Trigonal CaRhF6 from first principles

CaRhF6 was modelled from BaRhF6 (R-3m) by replacing Ba by Ca.

We optimised the atoms and lattice with plane-wave r2SCAN in VASP, keeping the symmetry. For comparison we relaxed it with PBEsol (VASP) and the machine-learned potential SevenNet-0.

Computing times, on virtual CPUs of a shared Intel Xeon server
Method | k-points | One run
r2SCAN (VASP) | 8×8×8 | not given
r2SCAN (GPAW) | 8×8×8 | 5.1 min on 8 CPUs
PBEsol (VASP) | 8×8×8 | not given
TM (VASP) | 8×8×8 | not given
HSE06 (VASP) | 4×4×4 | not given
SevenNet-0 | n/a | under 1 s on 1 CPU
PBEsol+DMFT (w2dynamics) | 10×10×10 | not given
One run is the wall time to compute the 8-atom cell from scratch, at fixed geometry with those k-points, plus any analysis of its bands, orbitals and charges, which differs between methods. DMFT's k-points and times are for primitive cells, which can have fewer atoms, and one run covers its bands and all the iterations of its loop.

A machine-learned potential finds that this structure, once disturbed, distorts and gains at least 83 meV per atom. r2SCAN often misses the gap of magnetic compounds like this one. The density of states is a broadened average over interpolated bands, and can be 20% or more from the value at the Fermi level itself. Bulk CaRhF6 was computed with parallel spins. At its relaxed geometry under PBEsol, one antiparallel start ends about 35 meV per magnetic atom higher, and no other order was tried.

The crystal is trigonal (R-3m). Its primitive cell in extended XYZ format, in Å:
8
Lattice="3.5017 2.0217 2.2918 -3.5017 2.0217 2.2918 0 -4.0434 2.2918" pbc="T T T"
F 1.293 -0.747 4.632
F -1.293 0.747 2.243
F 0 1.493 4.632
F 0 -1.493 2.243
F -1.293 -0.747 4.632
F 1.293 0.747 2.243
Rh 0 0 3.438
Ca 0 0 0

Property | Method and value
Formation energy (eV/atom) | r2SCAN gives −2.618, PBEsol gives −2.373, SevenNet-0 gives −2.299
Spin moment per atom (μB) | r2SCAN gives 0.12, PBEsol gives 0.13
Volume per atom (Å³) | r2SCAN gives 12.17, PBEsol gives 12.12, SevenNet-0 gives 12.70
Density of states at E_F (states/eV per atom) | r2SCAN gives 0.60, PBEsol gives 0.78

It has no band gap in r2SCAN, and the states at the Fermi level are mainly Rh d and F p. Dynamical mean-field theory (PBEsol+DMFT in w2dynamics; U = 4.5 eV and J = 0.67 eV on Rh d; a static U of 12 eV on F p) describes the paramagnet at 600 K. Such results depend on U and J, and a gap is typically 0.6 eV off. The paramagnet is an insulator, whose states are 81% Rh d just below the gap and 87% just above. It has a gap of about 1.1 eV and unscreened d moments of up to 0.9 μB.

At 0 K, SevenNet-0 finds it unstable against strain.